Relaxed structures: AlB3N4

Biaxial strain was applied to AlB3N4 in the (001) plane. Positive strain is tensile. The atoms and the rest of the lattice relaxed, so that the only stress is the imposed one.

AlB3N4 (P-4m2), relaxed in SG4 (VASP):
{"group": "P-4m2", "cell": {"a": 2.658, "c": 7.757}, "sites": [["Al", "1c", 0.5, 0.5, 0.5], ["B", "1b", 0.5, 0.5, 0], ["B", "2e", 0, 0, 0.228], ["N", "2g", 0, 0.5, 0.34], ["N", "2g", 0, 0.5, 0.8866]]}

AlB3N4 (P-4m2), +1.2% biaxial strain in the (001) plane, relaxed in r2SCAN (VASP):
{"group": "P-4m2", "cell": {"a": 2.703, "c": 7.718}, "sites": [["Al", "1c", 0.5, 0.5, 0.5], ["B", "1b", 0.5, 0.5, 0], ["B", "2e", 0, 0, 0.229], ["N", "2g", 0, 0.5, 0.3423], ["N", "2g", 0, 0.5, 0.8861]]}

AlB3N4 (P-4m2), +1.2% biaxial strain in the (001) plane, relaxed in PBEsol (Quantum ESPRESSO):
{"group": "P-4m2", "cell": {"a": 2.697, "c": 7.722}, "sites": [["Al", "1c", 0.5, 0.5, 0.5], ["B", "1b", 0.5, 0.5, 0], ["B", "2e", 0, 0, 0.2283], ["N", "2g", 0, 0.5, 0.3407], ["N", "2g", 0, 0.5, 0.8865]]}

AlB3N4 (P-4m2), +1.2% biaxial strain in the (001) plane, relaxed in SG4 (VASP):
{"group": "P-4m2", "cell": {"a": 2.69, "c": 7.706}, "sites": [["Al", "1c", 0.5, 0.5, 0.5], ["B", "1b", 0.5, 0.5, 0], ["B", "2e", 0, 0, 0.228], ["N", "2g", 0, 0.5, 0.3402], ["N", "2g", 0, 0.5, 0.8866]]}

AlB3N4 (P-4m2), +1.2% biaxial strain in the (001) plane, relaxed in LDA (SIESTA):
{"group": "P-4m2", "cell": {"a": 2.68, "c": 7.668}, "sites": [["Al", "1c", 0.5, 0.5, 0.5], ["B", "1b", 0.5, 0.5, 0], ["B", "2e", 0, 0, 0.2287], ["N", "2g", 0, 0.5, 0.3415], ["N", "2g", 0, 0.5, 0.8862]]}

AlB3N4 (P-4m2), +2.4% biaxial strain in the (001) plane, relaxed in r2SCAN (VASP):
{"group": "P-4m2", "cell": {"a": 2.735, "c": 7.668}, "sites": [["Al", "1c", 0.5, 0.5, 0.5], ["B", "1b", 0.5, 0.5, 0], ["B", "2e", 0, 0, 0.2291], ["N", "2g", 0, 0.5, 0.3426], ["N", "2g", 0, 0.5, 0.886]]}

AlB3N4 (P-4m2), +2.4% biaxial strain in the (001) plane, relaxed in PBEsol (Quantum ESPRESSO):
{"group": "P-4m2", "cell": {"a": 2.729, "c": 7.67}, "sites": [["Al", "1c", 0.5, 0.5, 0.5], ["B", "1b", 0.5, 0.5, 0], ["B", "2e", 0, 0, 0.2284], ["N", "2g", 0, 0.5, 0.3409], ["N", "2g", 0, 0.5, 0.8865]]}

AlB3N4 (P-4m2), +2.4% biaxial strain in the (001) plane, relaxed in SG4 (VASP):
{"group": "P-4m2", "cell": {"a": 2.722, "c": 7.653}, "sites": [["Al", "1c", 0.5, 0.5, 0.5], ["B", "1b", 0.5, 0.5, 0], ["B", "2e", 0, 0, 0.2281], ["N", "2g", 0, 0.5, 0.3404], ["N", "2g", 0, 0.5, 0.8866]]}

AlB3N4 (P-4m2), +2.4% biaxial strain in the (001) plane, relaxed in LDA (SIESTA):
{"group": "P-4m2", "cell": {"a": 2.711, "c": 7.617}, "sites": [["Al", "1c", 0.5, 0.5, 0.5], ["B", "1b", 0.5, 0.5, 0], ["B", "2e", 0, 0, 0.2288], ["N", "2g", 0, 0.5, 0.3417], ["N", "2g", 0, 0.5, 0.8862]]}

AlB3N4 (P-4m2), +3.6% biaxial strain in the (001) plane, relaxed in r2SCAN (VASP):
{"group": "P-4m2", "cell": {"a": 2.767, "c": 7.618}, "sites": [["Al", "1c", 0.5, 0.5, 0.5], ["B", "1b", 0.5, 0.5, 0], ["B", "2e", 0, 0, 0.2293], ["N", "2g", 0, 0.5, 0.3429], ["N", "2g", 0, 0.5, 0.886]]}

AlB3N4 (P-4m2), +3.6% biaxial strain in the (001) plane, relaxed in PBEsol (Quantum ESPRESSO):
{"group": "P-4m2", "cell": {"a": 2.761, "c": 7.617}, "sites": [["Al", "1c", 0.5, 0.5, 0.5], ["B", "1b", 0.5, 0.5, 0], ["B", "2e", 0, 0, 0.2285], ["N", "2g", 0, 0.5, 0.3411], ["N", "2g", 0, 0.5, 0.8864]]}

AlB3N4 (P-4m2), +3.6% biaxial strain in the (001) plane, relaxed in SG4 (VASP):
{"group": "P-4m2", "cell": {"a": 2.754, "c": 7.599}, "sites": [["Al", "1c", 0.5, 0.5, 0.5], ["B", "1b", 0.5, 0.5, 0], ["B", "2e", 0, 0, 0.2282], ["N", "2g", 0, 0.5, 0.3407], ["N", "2g", 0, 0.5, 0.8866]]}

AlB3N4 (P-4m2), +3.6% biaxial strain in the (001) plane, relaxed in LDA (SIESTA):
{"group": "P-4m2", "cell": {"a": 2.743, "c": 7.565}, "sites": [["Al", "1c", 0.5, 0.5, 0.5], ["B", "1b", 0.5, 0.5, 0], ["B", "2e", 0, 0, 0.2289], ["N", "2g", 0, 0.5, 0.3419], ["N", "2g", 0, 0.5, 0.8862]]}

AlB3N4 (P-4m2), +3.6% biaxial strain in the (001) plane, other dimensions held, relaxed in r2SCAN (VASP):
{"group": "P-4m2", "cell": {"a": 2.767, "c": 7.766}, "sites": [["Al", "1c", 0.5, 0.5, 0.5], ["B", "1b", 0.5, 0.5, 0], ["B", "2e", 0, 0, 0.2294], ["N", "2g", 0, 0.5, 0.343], ["N", "2g", 0, 0.5, 0.8859]]}

AlB3N4 (P-4m2), +3.6% biaxial strain in the (001) plane, other dimensions held, relaxed in PBEsol (Quantum ESPRESSO):
{"group": "P-4m2", "cell": {"a": 2.761, "c": 7.772}, "sites": [["Al", "1c", 0.5, 0.5, 0.5], ["B", "1b", 0.5, 0.5, 0], ["B", "2e", 0, 0, 0.2286], ["N", "2g", 0, 0.5, 0.3413], ["N", "2g", 0, 0.5, 0.8864]]}

AlB3N4 (P-4m2), +3.6% biaxial strain in the (001) plane, other dimensions held, relaxed in SG4 (VASP):
{"group": "P-4m2", "cell": {"a": 2.754, "c": 7.757}, "sites": [["Al", "1c", 0.5, 0.5, 0.5], ["B", "1b", 0.5, 0.5, 0], ["B", "2e", 0, 0, 0.2283], ["N", "2g", 0, 0.5, 0.3408], ["N", "2g", 0, 0.5, 0.8865]]}

AlB3N4 (P-4m2), +3.6% biaxial strain in the (001) plane, other dimensions held, relaxed in LDA (SIESTA):
{"group": "P-4m2", "cell": {"a": 2.743, "c": 7.718}, "sites": [["Al", "1c", 0.5, 0.5, 0.5], ["B", "1b", 0.5, 0.5, 0], ["B", "2e", 0, 0, 0.2289], ["N", "2g", 0, 0.5, 0.3419], ["N", "2g", 0, 0.5, 0.8862]]}
